Relaxed structures: Ta4PtNi

The outermost plane of Ni on both faces of a (101) film of Ta4PtNi was replaced by Co, Cu or Pd. The film has 24 atoms in its cell. They relaxed, at the in-plane lattice that an earlier step gave it.

A (101) film of Ta4PtNi, about 8 Å thick, relaxed in PBEsol:
24
Lattice="6.2508 0 0 0 8.0046 0 0 0 19.6533" pbc="T T F"
Pt 3.185 1.776 6.731
Ta 1.745 7.45 6.682
Ta 5.282 3.385 6.822
Ni 0.072 5.634 6.979
Ta 5.323 0.044 7.379
Ta 2.145 4.106 7.418
Ta 0.923 1.692 8.489
Ta 4.162 5.539 8.579
Pt 3.104 0.051 8.754
Ni 0.019 4.086 8.904
Ta 4.129 2.566 9.234
Ta 0.919 6.497 9.224
Ta 5.332 0.149 10.429
Ta 2.122 4.08 10.42
Ni 6.232 2.56 10.75
Pt 3.146 6.594 10.899
Ta 2.089 1.107 11.074
Ta 5.328 4.953 11.164
Ta 4.106 2.54 12.235
Ta 0.928 6.602 12.275
Ni 6.179 1.012 12.674
Ta 0.969 3.261 12.831
Pt 3.065 4.87 12.922
Ta 4.506 7.2 12.971

A (101) film of Ta4PtNi, about 8 Å thick, relaxed in r2SCAN:
24
Lattice="6.2508 0 0 0 8.0046 0 0 0 19.6533" pbc="T T F"
Pt 3.198 1.773 6.699
Ta 1.773 7.43 6.656
Ta 5.275 3.412 6.786
Ni 0.084 5.641 6.954
Ta 5.323 0.049 7.348
Ta 2.148 4.105 7.388
Ta 0.925 1.688 8.488
Ta 4.157 5.542 8.569
Pt 3.111 0.051 8.744
Ni 0.019 4.08 8.89
Ta 4.13 2.568 9.229
Ta 0.917 6.497 9.218
Ta 5.333 0.149 10.436
Ta 2.121 4.078 10.424
Ni 6.232 2.566 10.763
Pt 3.14 6.595 10.909
Ta 2.093 1.104 11.084
Ta 5.326 4.958 11.165
Ta 4.103 2.541 12.266
Ta 0.928 6.597 12.306
Ni 6.167 1.005 12.699
Ta 0.976 3.234 12.867
Pt 3.053 4.873 12.954
Ta 4.478 7.221 12.997

A (101) film of Ta4PtNi, about 8 Å thick, with Co for the outermost Ni, relaxed in PBEsol:
24
Lattice="6.2508 0 0 0 8.0046 0 0 0 19.2919" pbc="T T F"
Ta 1.752 7.401 6.494
Pt 3.183 1.798 6.558
Ta 5.259 3.48 6.623
Co 0.104 5.645 6.818
Ta 5.32 0.017 7.191
Ta 2.113 4.153 7.243
Ta 0.916 1.682 8.3
Ta 4.18 5.55 8.409
Pt 3.098 0.051 8.569
Ni 0.025 4.075 8.729
Ta 4.12 2.57 9.034
Ta 0.916 6.478 9.052
Ta 5.335 0.168 10.24
Ta 2.13 4.076 10.258
Ni 6.225 2.57 10.563
Pt 3.153 6.595 10.723
Ta 2.071 1.096 10.883
Ta 5.335 4.964 10.992
Ta 4.138 2.493 12.049
Ta 0.931 6.629 12.101
Co 6.146 1.001 12.474
Ta 0.992 3.166 12.669
Pt 3.068 4.848 12.734
Ta 4.499 7.249 12.798

A (101) film of Ta4PtNi, about 8 Å thick, with Co for the outermost Ni, relaxed in r2SCAN:
24
Lattice="6.2508 0 0 0 8.0046 0 0 0 19.2919" pbc="T T F"
Pt 3.196 1.802 6.52
Ta 1.762 7.401 6.462
Ta 5.272 3.496 6.588
Co 0.113 5.659 6.798
Ta 5.315 0.026 7.16
Ta 2.117 4.154 7.218
Ta 0.917 1.683 8.295
Ta 4.178 5.549 8.406
Pt 3.101 0.045 8.552
Ni 0.026 4.072 8.718
Ta 4.12 2.571 9.025
Ta 0.915 6.478 9.045
Ta 5.336 0.168 10.247
Ta 2.131 4.075 10.267
Ni 6.225 2.574 10.573
Pt 3.15 6.6 10.74
Ta 2.073 1.097 10.886
Ta 5.334 4.963 10.997
Ta 4.134 2.492 12.074
Ta 0.936 6.62 12.132
Co 6.138 0.987 12.494
Ta 0.979 3.15 12.704
Pt 3.055 4.844 12.772
Ta 4.489 7.249 12.829

A (101) film of Ta4PtNi, about 8 Å thick, with Cu for the outermost Ni, relaxed in PBEsol:
24
Lattice="6.2508 0 0 0 8.0046 0 0 0 19.2919" pbc="T T F"
Pt 3.198 1.763 6.538
Ta 5.506 3.082 6.625
Ta 1.873 7.336 6.558
Cu 6.194 5.594 6.682
Ta 5.365 0.064 7.205
Ta 2.149 4.077 7.207
Ta 0.98 1.678 8.337
Ta 4.108 5.522 8.383
Pt 3.167 0.073 8.608
Ni 0.006 4.087 8.706
Ta 4.159 2.585 9.04
Ta 0.907 6.494 8.996
Ta 5.344 0.152 10.296
Ta 2.091 4.061 10.252
Ni 6.245 2.559 10.586
Pt 3.084 6.573 10.684
Ta 2.143 1.124 10.909
Ta 5.27 4.968 10.954
Ta 4.102 2.569 12.085
Ta 0.886 6.582 12.087
Cu 0.056 1.052 12.61
Ta 0.745 3.564 12.666
Ta 4.377 7.314 12.734
Pt 3.053 4.883 12.754

A (101) film of Ta4PtNi, about 8 Å thick, with Cu for the outermost Ni, relaxed in r2SCAN:
24
Lattice="6.2508 0 0 0 8.0046 0 0 0 19.2919" pbc="T T F"
Pt 3.208 1.764 6.502
Ta 1.897 7.318 6.534
Ta 5.519 3.088 6.59
Cu 6.192 5.601 6.65
Ta 5.357 0.074 7.174
Ta 2.154 4.084 7.176
Ta 0.983 1.678 8.328
Ta 4.111 5.527 8.377
Pt 3.172 0.073 8.597
Ni 0.007 4.084 8.698
Ta 4.16 2.593 9.031
Ta 0.905 6.493 8.985
Ta 5.346 0.153 10.307
Ta 2.091 4.053 10.261
Ni 6.244 2.562 10.594
Pt 3.079 6.572 10.695
Ta 2.139 1.119 10.915
Ta 5.268 4.968 10.964
Ta 4.097 2.561 12.116
Ta 0.893 6.572 12.118
Cu 0.059 1.045 12.642
Ta 0.731 3.558 12.702
Pt 3.043 4.882 12.79
Ta 4.354 7.333 12.757

A (101) film of Ta4PtNi, about 8 Å thick, with Pd for the outermost Ni, relaxed in PBEsol:
24
Lattice="6.2508 0 0 0 8.0046 0 0 0 19.2919" pbc="T T F"
Pt 3.204 1.755 6.536
Ta 5.556 2.989 6.574
Pd 6.186 5.569 6.568
Ta 1.929 7.344 6.552
Ta 5.367 0.1 7.197
Ta 2.164 4.053 7.214
Ta 0.989 1.663 8.372
Ta 4.106 5.525 8.361
Pt 3.182 0.083 8.621
Ni 0.001 4.074 8.692
Ta 4.168 2.602 9.028
Ta 0.905 6.49 8.986
Ta 5.345 0.156 10.306
Ta 2.083 4.044 10.264
Ni 6.25 2.572 10.6
Pt 3.069 6.563 10.671
Ta 2.145 1.121 10.931
Ta 5.261 4.983 10.92
Ta 4.086 2.593 12.077
Ta 0.884 6.546 12.095
Pd 0.065 1.077 12.723
Ta 0.695 3.657 12.718
Ta 4.322 7.306 12.74
Pt 3.047 4.891 12.756

A (101) film of Ta4PtNi, about 8 Å thick, with Pd for the outermost Ni, relaxed in r2SCAN:
24
Lattice="6.2508 0 0 0 8.0046 0 0 0 19.2919" pbc="T T F"
Pt 3.214 1.767 6.504
Ta 5.582 2.978 6.532
Pd 6.168 5.573 6.532
Ta 1.952 7.33 6.533
Ta 5.367 0.106 7.171
Ta 2.163 4.068 7.178
Ta 0.994 1.663 8.368
Ta 4.101 5.527 8.353
Pt 3.191 0.083 8.61
Ni 0 4.069 8.678
Ta 4.168 2.607 9.019
Ta 0.902 6.488 8.974
Ta 5.349 0.158 10.318
Ta 2.083 4.039 10.273
Ni 0 2.577 10.614
Pt 3.06 6.563 10.681
Ta 2.15 1.119 10.938
Ta 5.257 4.983 10.923
Ta 4.088 2.578 12.114
Ta 0.884 6.539 12.121
Pd 0.083 1.073 12.76
Ta 0.669 3.668 12.76
Pt 3.037 4.879 12.787
Ta 4.299 7.321 12.758
